Relaxed structures from a DFT study of interstitial Ta in Dy2O3 (Ia-3)

They can include metastable forms and reference structures, such as a clean host or a free molecule. Learned potentials proposed many of the starting structures, and made any amorphous part.

A periodic cell (Dy32O48Ta, charge +2, net moment 3 μB), relaxed in DD-RSH-CAM:
81
Lattice="0 0 -10.5989 0 10.5989 0 10.5989 0 0" pbc="T T T"
Dy 0.013 5.298 -10.58
Dy 5.3 10.597 -10.598
O 3.804 1.383 -9.565
O 6.763 3.913 -9.595
O 1.525 6.668 -9.535
O 9.038 9.184 -9.396
O 4.212 9.095 -9.25
O 9.535 1.525 -9.229
O 1.051 3.803 -9.216
O 6.501 6.858 -9.185
O 6.647 1.086 -9.096
O 3.932 4.287 -9.116
O 1.385 9.594 -9.134
O 9.185 6.5 -9.037
Dy 5.253 2.659 -8.3
Dy 0.202 7.967 -8.263
Dy 2.983 0.036 -7.967
Dy 7.633 5.096 -7.968
Dy 8.264 0.201 -7.929
Dy 2.316 5.261 -7.93
Ta 7.949 7.948 -7.948
Dy 0.046 2.638 -7.597
Dy 5.096 7.929 -7.633
O 6.712 9.396 -6.86
O 1.366 1.01 -6.781
O 9.25 4.211 -6.801
O 3.913 6.301 -6.763
O 4.248 1.494 -6.681
O 6.362 3.772 -6.668
O 9.396 9.038 -6.712
O 1.086 6.801 -6.647
O 6.859 6.712 -6.501
O 3.773 9.228 -6.362
O 9.134 1.384 -6.302
O 1.494 3.914 -6.332
Dy 5.286 -0.001 -5.317
Dy 2.648 2.296 -5.292
Dy 7.967 2.982 -5.262
Dy 5.317 5.285 -5.299
Dy 10.598 5.299 -5.299
Dy 2.659 7.596 -5.252
Dy 0 10.579 -5.285
Dy 7.929 8.264 -5.096
O 6.782 1.366 -4.288
O 3.824 3.929 -4.272
O 9.096 6.646 -4.212
O 1.495 9.216 -4.248
O 1.026 1.474 -3.929
O 9.566 3.804 -3.915
O 4.288 6.781 -3.932
O 6.302 9.134 -3.913
O 3.929 1.025 -3.824
O 6.681 4.248 -3.804
O 1.383 6.331 -3.804
O 9.229 9.534 -3.773
Dy 5.293 2.647 -3.001
Dy 0.036 7.93 -2.982
Dy 7.597 0.045 -2.659
Dy 3.001 5.292 -2.65
Dy 2.297 0.005 -2.648
Dy 8.3 5.252 -2.639
Dy 0.006 2.65 -2.297
Dy 5.262 7.966 -2.316
O 9.217 1.049 -1.494
O 1.369 4.272 -1.474
O 6.668 6.362 -1.525
O 3.915 9.565 -1.494
O 6.332 1.493 -1.383
O 4.272 3.823 -1.369
O 9.595 6.762 -1.385
O 1.011 9.115 -1.366
O 3.804 6.68 -1.05
O 6.801 9.249 -1.086
O 1.474 1.368 -1.026
O 9.116 3.932 -1.01
Dy 7.968 7.632 -0.202
Dy 10.58 0.012 0.001
Dy 7.93 2.315 -0.037
Dy 2.65 3.001 -0.006
Dy 5.298 5.316 -0.013
Dy 2.639 8.3 -0.046

A periodic cell (Dy32O48Ta, charge +1, net moment 2 μB), relaxed in DD-RSH-CAM:
81
Lattice="0 0 -10.5989 0 10.5989 0 10.5989 0 0" pbc="T T T"
Dy 10.573 0.003 -10.594
Dy -0.001 5.306 -10.575
Dy 5.306 10.595 -10.597
O 3.806 1.383 -9.565
O 6.766 3.913 -9.595
O 1.532 6.667 -9.539
O 9.083 9.196 -9.423
O 9.545 1.534 -9.239
O 1.051 3.802 -9.215
O 6.462 6.826 -9.188
O 4.215 9.098 -9.249
O 6.65 1.085 -9.108
O 3.93 4.279 -9.11
O 9.202 6.472 -9.061
O 1.397 9.595 -9.138
Dy 5.267 2.659 -8.3
Dy 0.19 7.97 -8.269
Dy 2.986 0.035 -7.965
Dy 7.627 5.138 -7.956
Ta 7.949 7.948 -7.95
Dy 8.271 0.16 -7.941
Dy 2.312 5.262 -7.932
Dy 0.031 2.638 -7.597
Dy 5.108 7.926 -7.628
O 1.369 1.018 -6.787
O 9.248 4.212 -6.789
O 3.902 6.301 -6.759
O 6.696 9.423 -6.836
O 4.247 1.495 -6.682
O 6.352 3.763 -6.658
O 9.434 9.069 -6.709
O 1.084 6.798 -6.648
O 6.815 6.701 -6.474
O 3.767 9.23 -6.358
O 9.131 1.384 -6.302
O 1.493 3.914 -6.332
Dy 2.648 2.295 -5.293
Dy 7.965 2.981 -5.267
Dy 5.325 5.294 -5.303
Dy 10.592 5.301 -5.301
Dy 2.655 7.595 -5.254
Dy 5.299 10.59 -5.322
Dy 10.587 10.571 -5.297
Dy 7.931 8.257 -5.148
O 6.782 1.366 -4.281
O 3.818 3.927 -4.268
O 9.102 6.644 -4.216
O 1.496 9.216 -4.249
O 1.029 1.477 -3.93
O 9.564 3.803 -3.913
O 4.279 6.782 -3.927
O 6.298 9.136 -3.91
O 3.929 1.028 -3.823
O 6.68 4.247 -3.802
O 1.382 6.333 -3.801
O 9.235 9.544 -3.771
Dy 5.292 2.647 -3.001
Dy 0.024 7.934 -2.983
Dy 2.297 0.006 -2.651
Dy 7.598 0.03 -2.663
Dy 3.002 5.291 -2.647
Dy 8.299 5.267 -2.636
Dy 0.006 2.649 -2.297
Dy 5.275 7.962 -2.316
O 9.217 1.05 -1.496
O 1.37 4.269 -1.476
O 6.662 6.352 -1.526
O 3.917 9.563 -1.497
O 6.333 1.494 -1.385
O 4.269 3.819 -1.369
O 9.598 6.761 -1.388
O 1.02 9.114 -1.371
O 6.796 9.252 -1.082
O 1.48 1.37 -1.031
O 9.115 3.931 -1.017
O 3.803 6.68 -1.049
Dy 7.966 7.639 -0.148
Dy 7.933 2.317 -0.031
Dy 2.65 3.001 -0.005
Dy 5.31 5.324 -0.001
Dy 2.643 8.301 -0.044

A periodic cell (Dy32O48Ta, net moment 1 μB), relaxed in DD-RSH-CAM:
81
Lattice="0 0 -10.5989 0 10.5989 0 10.5989 0 0" pbc="T T T"
Dy 5.314 5.336 -10.588
Dy 10.588 5.314 -10.563
Dy 5.311 10.586 -10.587
Dy 10.562 10.587 -10.582
O 3.805 1.382 -9.562
O 6.759 3.904 -9.603
O 1.537 6.655 -9.552
O 9.094 9.204 -9.453
O 9.553 1.537 -9.241
O 1.053 3.798 -9.216
O 6.445 6.802 -9.205
O 4.214 9.109 -9.249
O 6.648 1.085 -9.109
O 3.927 4.27 -9.113
O 9.205 6.443 -9.094
O 1.393 9.602 -9.137
Dy 5.274 2.659 -8.299
Dy 0.133 7.959 -8.266
Dy 2.983 0.022 -7.96
Dy 7.63 5.164 -7.96
Dy 8.267 0.133 -7.937
Dy 2.315 5.275 -7.937
Ta 7.949 7.948 -7.945
Dy 0.024 2.638 -7.597
Dy 5.166 7.937 -7.631
O 1.372 1.028 -6.785
O 9.249 4.213 -6.787
O 3.905 6.294 -6.76
O 6.692 9.454 -6.803
O 4.245 1.499 -6.681
O 6.345 3.76 -6.655
O 9.454 9.095 -6.691
O 1.085 6.787 -6.648
O 6.802 6.691 -6.443
O 9.139 1.393 -6.293
O 1.494 3.915 -6.335
O 3.762 9.24 -6.345
Dy 2.65 2.298 -5.292
Dy 7.961 2.983 -5.275
Dy 5.334 5.307 -5.314
Dy 10.587 5.309 -5.31
Dy 2.659 7.596 -5.275
Dy 5.308 10.582 -5.334
Dy 10.585 10.562 -5.309
Dy 7.938 8.266 -5.168
O 6.785 1.371 -4.27
O 3.819 3.928 -4.265
O 9.11 6.648 -4.214
O 1.501 9.215 -4.245
O 1.034 1.478 -3.928
O 9.562 3.804 -3.915
O 4.271 6.784 -3.927
O 6.295 9.137 -3.905
O 3.929 1.032 -3.819
O 6.681 4.245 -3.798
O 1.383 6.335 -3.805
O 9.242 9.552 -3.762
Dy 5.291 2.648 -3
Dy 0.023 7.936 -2.983
Dy 7.598 0.022 -2.659
Dy 2.299 0.006 -2.649
Dy 2.999 5.291 -2.649
Dy 8.3 5.275 -2.639
Dy 0.007 2.649 -2.299
Dy 5.275 7.96 -2.314
O 9.216 1.052 -1.5
O 1.369 4.265 -1.478
O 6.655 6.344 -1.538
O 3.915 9.562 -1.493
O 6.335 1.494 -1.383
O 4.265 3.82 -1.369
O 9.603 6.758 -1.395
O 1.028 9.112 -1.371
O 3.797 6.68 -1.053
O 6.788 9.248 -1.086
O 1.478 1.368 -1.032
O 9.112 3.926 -1.028
Dy 7.96 7.63 -0.134
Dy 7.937 2.314 -0.022
Dy 2.649 2.999 -0.006
Dy 2.639 8.299 -0.023

A periodic cell (Dy32O48Ta, charge -1), relaxed in DD-RSH-CAM:
81
Lattice="0 0 -10.5989 0 10.5989 0 10.5989 0 0" pbc="T T T"
Dy 5.317 5.325 -10.582
Dy 10.582 5.317 -10.57
Dy 5.344 10.554 -10.554
Dy 10.573 10.581 -10.58
O 3.812 1.378 -9.56
O 6.772 3.905 -9.602
O 1.533 6.644 -9.556
O 9.149 9.191 -9.479
O 9.556 1.531 -9.253
O 1.05 3.791 -9.22
O 6.419 6.748 -9.192
O 4.182 9.109 -9.248
O 6.649 1.115 -9.109
O 3.924 4.262 -9.114
O 9.191 6.419 -9.146
O 1.393 9.601 -9.124
Dy 5.281 2.669 -8.297
Dy 0.103 7.929 -8.253
Dy 2.98 0.025 -7.96
Dy 8.255 0.1 -7.967
Ta 7.946 7.951 -7.952
Dy 7.643 5.196 -7.93
Dy 2.319 5.272 -7.937
Dy 0.018 2.628 -7.6
Dy 5.197 7.967 -7.643
O 1.374 1.034 -6.782
O 9.249 4.18 -6.788
O 3.906 6.295 -6.773
O 4.248 1.506 -6.676
O 9.477 9.146 -6.706
O 6.705 9.478 -6.749
O 6.341 3.765 -6.644
O 1.118 6.786 -6.649
O 6.75 6.706 -6.419
O 9.125 1.392 -6.295
O 1.486 3.919 -6.338
O 3.766 9.252 -6.341
Dy 2.648 2.306 -5.292
Dy 7.961 2.979 -5.273
Dy 5.327 5.316 -5.318
Dy 10.553 5.343 -5.344
Dy 2.669 7.599 -5.281
Dy 5.315 10.579 -5.325
Dy 10.58 10.569 -5.316
Dy 7.967 8.254 -5.194
O 6.783 1.374 -4.263
O 3.812 3.927 -4.258
O 9.11 6.648 -4.181
O 1.508 9.22 -4.248
O 1.041 1.486 -3.928
O 9.56 3.811 -3.92
O 4.264 6.783 -3.924
O 6.295 9.125 -3.905
O 3.927 1.04 -3.811
O 6.676 4.248 -3.792
O 1.379 6.337 -3.812
O 9.253 9.556 -3.765
Dy 5.292 2.648 -2.992
Dy 0.025 7.936 -2.98
Dy 7.6 0.017 -2.668
Dy 2.991 5.291 -2.651
Dy 2.307 0.006 -2.648
Dy 8.297 5.28 -2.63
Dy 0.007 2.649 -2.307
Dy 5.273 7.96 -2.318
O 9.221 1.049 -1.506
O 1.37 4.257 -1.487
O 6.644 6.341 -1.532
O 3.919 9.559 -1.486
O 6.337 1.486 -1.378
O 4.257 3.811 -1.371
O 9.601 6.771 -1.393
O 1.035 9.113 -1.374
O 3.791 6.676 -1.051
O 6.787 9.248 -1.116
O 1.488 1.371 -1.041
O 9.114 3.924 -1.035
Dy 7.931 7.642 -0.101
Dy 7.936 2.318 -0.026
Dy 2.65 2.991 -0.006
Dy 2.63 8.297 -0.017

A periodic cell (Dy32O48Ta, charge +5), relaxed in HSE06:
81
Lattice="0 0 -10.5989 0 10.5989 0 10.5989 0 0" pbc="T T T"
O 6.663 3.828 -9.702
O 3.779 1.382 -9.583
O 9.163 9.214 -9.555
O 1.461 6.721 -9.543
O 0.994 3.823 -9.259
O 9.524 1.489 -9.233
O 6.333 6.719 -9.221
O 4.279 9.087 -9.232
O 1.454 9.696 -9.225
O 6.655 1.003 -9.095
O 3.882 4.26 -9.114
O 9.221 6.428 -8.593
Dy 0.185 8.176 -8.484
Dy 5.225 2.605 -8.336
Dy 7.404 5.097 -8.182
Dy 3.014 0.021 -7.972
Dy 8.227 0.004 -7.997
Dy 2.299 5.267 -7.998
Dy 5.277 7.99 -7.66
Dy 0.018 2.591 -7.649
O 1.319 0.983 -6.829
O 3.905 6.384 -6.817
O 4.235 1.503 -6.697
O 6.344 3.821 -6.727
O 9.451 8.586 -6.666
O 6.667 9.548 -6.726
O 9.297 4.581 -6.632
O 0.7 6.626 -6.59
Ta 9.326 6.555 -6.563
O 9.072 1.376 -6.391
O 1.539 3.852 -6.41
O 7.292 6.658 -6.433
O 3.793 9.227 -6.365
Dy 5.232 0.061 -5.298
Dy 2.671 2.249 -5.335
Dy 7.891 2.984 -5.275
Dy 5.222 5.242 -5.305
Dy 2.691 7.643 -5.271
Dy 10.583 0.062 -5.247
Dy 7.703 8.478 -5.103
Dy 0.413 4.868 -4.876
O 9.254 6.583 -4.589
O 6.774 1.401 -4.268
O 3.73 3.969 -4.317
O 1.458 9.252 -4.296
O 0.973 1.553 -3.975
O 4.298 6.822 -3.97
O 9.479 3.742 -3.858
O 3.893 1.085 -3.809
O 6.629 4.289 -3.831
O 6.184 9.218 -3.834
O 9.16 9.536 -3.828
O 1.43 6.403 -3.75
Dy 5.265 2.659 -2.985
Dy 0.015 7.991 -2.991
Dy 2.304 0.018 -2.666
Dy 7.551 0.057 -2.612
Dy 3.034 5.328 -2.618
Dy 8.238 5.264 -2.599
Dy 10.552 2.61 -2.255
Dy 5.261 7.965 -2.275
O 1.314 4.309 -1.561
O 9.19 1.045 -1.511
O 6.655 6.357 -1.496
O 3.9 9.577 -1.509
O 6.304 1.503 -1.389
O 4.197 3.803 -1.396
O 9.497 6.809 -1.383
O 1.021 9.107 -1.408
O 1.48 1.389 -1.091
O 3.778 6.689 -1.053
O 9.06 3.963 -0.99
O 6.792 9.225 -1.01
Dy 10.589 0.05 -0.068
Dy 0.043 5.297 -0.069
Dy 5.222 5.291 -0.057
Dy 2.677 8.329 -0.065
Dy 5.261 0.02 -0.027
Dy 7.917 2.268 -0.027
Dy 2.624 2.978 -0.025
Dy 7.891 7.654 -0.012

A periodic cell (Dy32O48Ta, charge +5), relaxed in DD-RSH-CAM:
81
Lattice="0 0 -10.5989 0 10.5989 0 10.5989 0 0" pbc="T T T"
O 6.66 3.83 -9.698
O 3.781 1.382 -9.58
O 9.163 9.214 -9.554
O 1.458 6.721 -9.543
O 0.998 3.823 -9.257
O 9.522 1.487 -9.232
O 6.333 6.718 -9.222
O 4.276 9.09 -9.232
O 1.452 9.691 -9.228
O 6.657 1.005 -9.097
O 3.878 4.259 -9.114
O 9.22 6.43 -8.58
Dy 0.182 8.173 -8.487
Dy 5.225 2.605 -8.336
Dy 7.4 5.101 -8.179
Dy 3.011 0.019 -7.973
Dy 8.225 0.005 -7.998
Dy 2.296 5.269 -7.996
Dy 0.018 2.592 -7.65
Dy 5.276 7.992 -7.663
O 1.319 0.987 -6.826
O 3.905 6.385 -6.812
O 4.232 1.501 -6.699
O 6.344 3.823 -6.728
O 9.45 8.574 -6.668
O 6.666 9.547 -6.725
O 9.294 4.594 -6.627
O 0.687 6.62 -6.593
Ta 9.324 6.557 -6.563
O 9.076 1.377 -6.392
O 1.537 3.85 -6.409
O 7.305 6.66 -6.436
O 3.795 9.225 -6.366
Dy 5.232 0.062 -5.299
Dy 2.671 2.25 -5.333
Dy 7.892 2.986 -5.276
Dy 5.223 5.24 -5.302
Dy 2.689 7.643 -5.271
Dy 10.586 0.06 -5.246
Dy 7.708 8.48 -5.108
Dy 0.413 4.869 -4.876
O 9.26 6.586 -4.601
O 6.774 1.404 -4.267
O 3.734 3.967 -4.314
O 1.458 9.25 -4.291
O 0.975 1.548 -3.974
O 4.295 6.82 -3.97
O 9.48 3.745 -3.857
O 3.892 1.085 -3.812
O 6.631 4.284 -3.83
O 1.432 6.402 -3.752
O 6.19 9.221 -3.837
O 9.16 9.536 -3.83
Dy 5.263 2.657 -2.983
Dy 0.013 7.989 -2.993
Dy 2.307 0.019 -2.663
Dy 7.552 0.057 -2.612
Dy 3.033 5.326 -2.618
Dy 8.238 5.264 -2.599
Dy 10.554 2.611 -2.256
Dy 5.263 7.966 -2.278
O 1.315 4.307 -1.555
O 9.189 1.049 -1.508
O 6.656 6.359 -1.494
O 3.9 9.573 -1.508
O 6.307 1.501 -1.389
O 4.197 3.805 -1.397
O 9.496 6.805 -1.383
O 1.022 9.107 -1.411
O 1.477 1.389 -1.092
O 3.781 6.691 -1.057
O 9.061 3.962 -0.994
O 6.79 9.224 -1.012
Dy 10.589 0.05 -0.069
Dy 0.042 5.295 -0.067
Dy 5.22 5.292 -0.057
Dy 2.677 8.329 -0.065
Dy 5.261 0.021 -0.028
Dy 7.915 2.271 -0.026
Dy 2.626 2.975 -0.026
Dy 7.889 7.656 -0.013

A periodic cell (Dy32O48Ta, charge +4, atomic moments summing to 0.9 μB), relaxed in r2SCAN:
81
Lattice="0 0 -10.5989 0 10.5989 0 10.5989 0 0" pbc="T T T"
Dy 7.919 2.355 -10.596
Dy 5.295 5.319 -10.585
Dy 7.946 7.585 -10.58
Dy 2.653 8.284 -10.585
Dy 0.052 10.59 -10.568
Dy 2.703 3.031 -10.544
Dy 0.019 5.358 -10.542
Dy 5.253 10.595 -10.546
O 6.817 3.928 -9.592
O 9.091 9.263 -9.599
O 3.81 1.393 -9.542
O 1.506 6.695 -9.518
O 9.532 1.513 -9.245
O 1.052 3.819 -9.202
O 6.336 6.801 -9.222
O 4.227 9.108 -9.209
O 6.683 1.064 -9.108
O 3.932 4.278 -9.103
O 9.221 6.362 -9.1
O 1.348 9.605 -9.084
Dy 5.29 2.668 -8.318
Dy 10.589 7.924 -8.335
Dy 3.043 0.025 -7.981
Dy 7.583 5.362 -7.993
Dy 8.273 10.584 -7.993
Dy 2.331 5.319 -7.943
Dy 0.035 2.694 -7.621
Dy 5.295 7.961 -7.621
O 1.451 1.111 -6.86
O 6.227 3.924 -6.764
O 9.198 4.264 -6.791
O 3.919 6.387 -6.796
O 6.668 9.579 -6.785
O 9.503 9.043 -6.742
O 4.308 1.523 -6.641
O 1.009 6.822 -6.637
O 1.496 3.947 -6.326
O 6.795 6.703 -6.341
O 3.794 9.266 -6.299
O 9.207 1.344 -6.119
Dy 0.399 10.214 -5.686
Dy 7.764 3.188 -5.481
Dy 2.705 2.342 -5.321
Dy 0.026 5.337 -5.344
Dy 5.257 5.361 -5.309
Dy 2.691 7.569 -5.28
Dy 7.921 8.283 -5.325
Dy 5.276 10.559 -5.315
O 7.281 1.349 -4.207
O 3.819 3.931 -4.242
O 9.103 6.66 -4.223
O 1.573 9.162 -4.194
Ta 9.406 1.211 -4.096
O 0.828 1.402 -3.964
O 9.524 3.335 -3.961
O 6.687 4.264 -3.869
O 4.254 6.804 -3.911
O 6.354 9.114 -3.888
O 9.275 9.786 -3.905
O 3.956 1.083 -3.792
O 1.353 6.303 -3.782
Dy 5.312 2.694 -2.952
Dy 0.033 7.909 -2.963
Dy 3.031 5.323 -2.636
Dy 8.261 5.307 -2.611
Dy 2.332 10.58 -2.611
Dy 7.429 10.425 -2.452
Dy 5.254 7.912 -2.274
Dy 0.189 2.853 -2.117
O 9.273 1.089 -1.97
O 6.687 6.312 -1.508
O 3.911 9.564 -1.484
O 6.354 1.438 -1.376
O 4.303 3.796 -1.378
O 1.474 4.388 -1.381
O 9.552 6.796 -1.374
O 1.035 9.119 -1.358
O 1.501 1.417 -1.042
O 9.178 3.929 -1.043
O 3.814 6.683 -1.026
O 6.69 9.141 -0.917
